Computed properties of BaAg2MnS4 (I222)

The starting structure is a calculated one from the Alexandria database (agm004774443).

Structure relaxed by PBEsol in the program VASP. Also run on that structure: the hybrid HSE06 (VASP). Relaxed separately: the machine-learned potential SevenNet-0.

Computing times, on virtual CPUs of a shared Intel Xeon server
Method | k-points | One run
PBEsol (VASP) | 8×8×8 | not given
r2SCAN (VASP) | 8×8×8 | not given
OFR2 (VASP) | 8×8×8 | not given
HSE06 (VASP) | 6×6×6 | not given
SevenNet-0 | n/a | under 1 s on 1 CPU
PBEsol+DMFT (w2dynamics) | 8×8×8 | 11 min on 8 CPUs
One run is the wall time to compute the 8-atom cell from scratch, at fixed geometry with those k-points, plus any analysis of its bands, orbitals and charges, which differs between methods. HSE06 (VASP) takes its exact exchange from every second k-point along each axis. DMFT's k-points and times are for primitive cells, which can have fewer atoms, and one run covers its bands and all the iterations of its loop.

The formation energy's elemental references include antiferromagnetic fcc Mn and the S8 molecule. HSE06 tends to make a metal's bands too wide and its moments too large, so a GGA is often nearer to measurement. The density of states is a broadened average over interpolated bands, and can be 20% or more from the value at the Fermi level itself. The spins were started parallel, and another order may lie lower.

The crystal is orthorhombic (I222). Its primitive cell in JSON:
{"lattice_angstrom": [[3.9767, -3.0437, 3.5591], [3.9767, 3.0437, -3.5591], [-3.9767, 3.0437, 3.5591]], "species": ["S", "S", "S", "S", "Mn", "Ag", "Ag", "Ba"], "fractional": [[0.4627, 0.3375, 0.4757], [0.8618, 0.987, 0.5243], [0.5373, 0.013, 0.8748], [0.1382, 0.6625, 0.1252], [0.5, 0.0, 0.5], [0.3178, 0.3178, 0.0], [0.6822, 0.6822, 0.0], [0.0, 0.5, 0.5]]}

Property | PBEsol | HSE06 | SevenNet-0
Formation energy (eV/atom) | −0.735 | n/a | −0.732
Spin moment per atom (μB) | 0.39 | 0.39 | n/a
Volume per atom (Å³) | 21.54 | n/a | 23.23
Bulk modulus (GPa) | n/a | n/a | 35
Density of states at E_F (states/eV per atom) | 0.37 | 0.21 | n/a

It has no band gap in PBEsol, and the states at the Fermi level are mainly Mn d and S p. It has none in HSE06 either. Dynamical mean-field theory (PBEsol+DMFT in w2dynamics; U = 6 eV and J = 0.76 eV on Mn d; a static U of 3 eV on S p) describes the paramagnet at 600 K. Such results depend on U and J, and some true Mott insulators stay metals. The paramagnet is a bad metal, in which d electrons of Mn scatter too strongly to form quasiparticles, so it has no mass enhancement. It has unscreened d moments of up to 3.3 μB.

At 0 K, SevenNet-0 finds no imaginary vibration in a supercell of 64 atoms.